Crystal record: La3Mn4Ni9B2 (P6/mmm)

The starting structure is that of La3Ni13B2 (Cmmm), with the Ni on one of its sites replaced by Mn.

Method
VASP relaxed the atoms and the lattice in PBE, with PBE PAW potentials (B, Mn_pv, Ni_pv, La), a 520 eV cutoff, Gaussian smearing of 0.1 eV and 6×6×3 k-points along the computed cell's own vectors. The spins are collinear and spin–orbit coupling is left out, so no moment has an orbital part. An atom's moment is the part within a sphere round it, so the atoms' moments needn't add up to the cell's. In a test, such moments on V to Ni lay typically 0.2 to 0.4 μB from measured ordered moments. In a test, a search of spin orders like the one below ended with antiparallel spins for three in four known antiferromagnets, and with parallel ones for seven in eight ferromagnets.

Computing times, on virtual CPUs of a shared server
Method | k-points | Work | Runs | Total CPU time
PBE (VASP) | 6×6×3 | 1 cell of 18 atoms, relaxed | 5 | 3.2 h
A total includes any relaxation, mostly from another method's geometry, and further runs for band edges, spin states, other properties or references, whose cells and meshes can differ.

The PBE formation energy is against the pure elements, each relaxed by the same method, and has no fitted corrections. In a test on known compounds, such values lay typically 0.05 eV per atom from measured enthalpies, and over 0.18 in one case of ten. It doesn't show whether the crystal is stable against other compounds.

Results
Property | Method and value
Net spin moment of the 18-atom cell | PBE gives 14.97 μB
Formation energy | PBE gives −0.276 eV/atom
Volume | PBE gives 14.26 Å³ per atom

In PBE the state given has parallel spins, and no gap or one of under 0.1 eV. Its spins started with sizes of 4 μB on Mn and 1.5 μB on Ni. The crystal was first relaxed from a start with parallel spins, and two other patterns of signs were then tried at that geometry. The first state is the one given. The nearest other had antiparallel spins that don't cancel, with a net moment of 7.06 μB for this cell, and lay 24 meV per atom of Mn or Ni above it. An order that wasn't tried may lie lower. The relaxation kept the symmetry of the atoms and their starting spins. Any distortions of under 0.02 Å were then averaged out. The crystal started in the space group Cmmm and ended in P6/mmm.

Structure
The crystal is hexagonal, P6/mmm (No. 191), with a = 5.198 Å, c = 10.966 Å. These and the sites are of the conventional cell, and the computed one has 18 atoms.

Element | Site | Position | Spin moment in PBE (μB)
B | 2c | 1/3, 2/3, 0 | 0.00
Mn | 4h | 1/3, 2/3, 0.3170 | 3.27
Ni | 3g | 0, 1/2, 1/2 | 0.49
Ni | 6i | 0, 1/2, 0.1278 | 0.16
La | 1a | 0, 0, 0 | −0.09
La | 2e | 0, 0, 0.3318 | −0.06